Relaxed structures: IrCo2Pt

Films of IrCo2Pt with (11-20) faces were cut to different thicknesses. Each has the bulk's composition, and bare surfaces. The in-plane lattice was held at the bulk's, and all atoms relaxed.

The (11-20) surface of IrCo2Pt (R-3m), 4.0 Å film, spin-polarized, relaxed in r2SCAN:
12
Lattice="8.6487 0.007 0 -0.8285 4.5514 0 0 0 15.6496" pbc="T T F"
Pt 4.324 0.003 6.527
Ir -0.414 2.276 6.592
Co 1.919 1.142 6.681
Co 5.901 3.416 6.681
Ir 0 0 7.825
Co 6.286 1.192 7.825
Pt 3.91 2.279 7.825
Co 1.534 3.367 7.825
Co 1.919 1.142 8.968
Co 5.901 3.416 8.968
Pt 4.324 0.003 9.123
Ir -0.414 2.276 9.058

The (11-20) surface of IrCo2Pt (R-3m), 4.0 Å film, spin-polarized, relaxed in PBEsol:
12
Lattice="8.5416 0 0 -0.8219 4.515 0 0 0 15.6496" pbc="T T F"
Pt 4.271 0 6.498
Ir -0.411 2.258 6.608
Co 1.9 1.148 6.687
Co 5.819 3.367 6.687
Ir 0 0 7.825
Co 6.201 1.106 7.825
Pt 3.86 2.258 7.825
Co 1.518 3.409 7.825
Co 1.9 1.148 8.962
Ir -0.411 2.258 9.041
Co 5.819 3.367 8.962
Pt 4.271 0 9.152

The (11-20) surface of IrCo2Pt (R-3m), 5.3 Å film, spin-polarized, relaxed in r2SCAN:
16
Lattice="8.6487 0.007 0 -0.8285 4.5514 0 0 0 16.9744" pbc="T T F"
Pt 4.324 0.003 6.474
Ir -0.414 2.276 6.596
Co 1.938 1.119 6.75
Co 5.882 3.44 6.75
Co 6.288 1.144 7.741
Pt 3.91 2.279 7.722
Co 1.532 3.414 7.741
Ir 0 0 7.768
Co 1.947 1.138 9.234
Ir -0.414 2.276 9.206
Co 5.874 3.42 9.234
Pt 4.324 0.003 9.252
Co 6.296 1.164 10.224
Co 1.524 3.394 10.224
Ir 0 0 10.378
Pt 3.91 2.279 10.5

The (11-20) surface of IrCo2Pt (R-3m), 5.3 Å film, spin-polarized, relaxed in PBEsol:
16
Lattice="8.5416 0 0 -0.8219 4.515 0 0 0 16.9744" pbc="T T F"
Pt 4.271 0 6.499
Co 1.907 1.148 6.726
Ir -0.411 2.258 6.677
Co 5.813 3.367 6.726
Ir 0 0 7.682
Pt 3.86 2.258 7.731
Co 6.211 1.102 7.785
Co 1.508 3.413 7.785
Pt 4.271 0 9.243
Co 1.919 1.155 9.19
Co 5.8 3.36 9.19
Ir -0.411 2.258 9.292
Co 6.224 1.109 10.248
Co 1.496 3.406 10.248
Ir 0 0 10.298
Pt 3.86 2.258 10.475

The (11-20) surface of IrCo2Pt (R-3m), 6.6 Å film, spin-polarized, relaxed in r2SCAN:
20
Lattice="8.6487 0.007 0 -0.8285 4.5514 0 0 0 18.2992" pbc="T T F"
Pt 4.324 0.003 6.492
Ir -0.414 2.276 6.608
Co 1.918 1.136 6.709
Co 5.902 3.422 6.709
Pt 3.91 2.279 7.715
Ir 0 0 7.776
Co 6.294 1.153 7.766
Co 1.526 3.406 7.766
Pt 4.324 0.003 9.15
Co 1.93 1.182 9.15
Ir -0.414 2.276 9.15
Co 5.89 3.377 9.15
Ir 0 0 10.523
Co 6.294 1.153 10.533
Co 1.526 3.406 10.533
Pt 3.91 2.279 10.584
Co 1.918 1.136 11.591
Co 5.902 3.422 11.591
Ir -0.414 2.276 11.691
Pt 4.324 0.003 11.807

The (11-20) surface of IrCo2Pt (R-3m), 6.6 Å film, spin-polarized, relaxed in PBEsol:
20
Lattice="8.5416 0 0 -0.8219 4.515 0 0 0 18.2992" pbc="T T F"
Pt 4.271 0 6.509
Ir -0.411 2.258 6.623
Co 1.896 1.125 6.738
Co 5.824 3.39 6.738
Pt 3.86 2.258 7.735
Ir 0 0 7.779
Co 6.216 1.129 7.804
Co 1.503 3.386 7.804
Pt 4.271 0 9.15
Co 1.905 1.146 9.15
Ir -0.411 2.258 9.15
Co 5.815 3.369 9.15
Ir 0 0 10.52
Co 6.216 1.129 10.495
Co 1.503 3.386 10.495
Pt 3.86 2.258 10.564
Co 1.896 1.125 11.561
Co 5.824 3.39 11.561
Ir -0.411 2.258 11.676
Pt 4.271 0 11.791

The (11-20) surface of IrCo2Pt (R-3m), 7.9 Å film, spin-polarized, relaxed in r2SCAN:
24
Lattice="8.6487 0.007 0 -0.8285 4.5514 0 0 0 19.6239" pbc="T T F"
Pt 4.324 0.003 6.452
Ir -0.414 2.276 6.597
Co 1.922 1.119 6.73
Co 5.898 3.439 6.73
Co 6.292 1.156 7.738
Pt 3.91 2.279 7.715
Co 1.528 3.403 7.738
Ir 0 0 7.816
Pt 4.324 0.003 9.13
Ir -0.414 2.276 9.14
Co 1.935 1.177 9.185
Co 5.886 3.382 9.185
Co 6.3 1.106 10.439
Co 1.52 3.452 10.439
Ir 0 0 10.484
Pt 3.91 2.279 10.493
Ir -0.414 2.276 11.808
Pt 4.324 0.003 11.909
Co 1.942 1.127 11.886
Co 5.878 3.431 11.886
Co 6.312 1.164 12.894
Co 1.508 3.395 12.894
Ir 0 0 13.027
Pt 3.91 2.279 13.172

The (11-20) surface of IrCo2Pt (R-3m), 7.9 Å film, spin-polarized, relaxed in PBEsol:
24
Lattice="8.5416 0 0 -0.8219 4.515 0 0 0 19.6239" pbc="T T F"
Pt 4.271 0 6.473
Ir -0.411 2.258 6.618
Co 1.9 1.129 6.756
Co 5.82 3.386 6.756
Pt 3.86 2.258 7.738
Ir 0 0 7.814
Co 6.216 1.125 7.785
Co 1.504 3.39 7.785
Pt 4.271 0 9.145
Ir -0.411 2.258 9.145
Co 1.91 1.14 9.181
Co 5.809 3.375 9.181
Co 6.22 1.118 10.443
Co 1.499 3.397 10.443
Ir 0 0 10.479
Pt 3.86 2.258 10.478
Co 1.915 1.132 11.838
Ir -0.411 2.258 11.81
Co 5.805 3.383 11.838
Pt 4.271 0 11.886
Co 6.231 1.129 12.868
Co 1.489 3.386 12.868
Ir 0 0 13.006
Pt 3.86 2.258 13.15
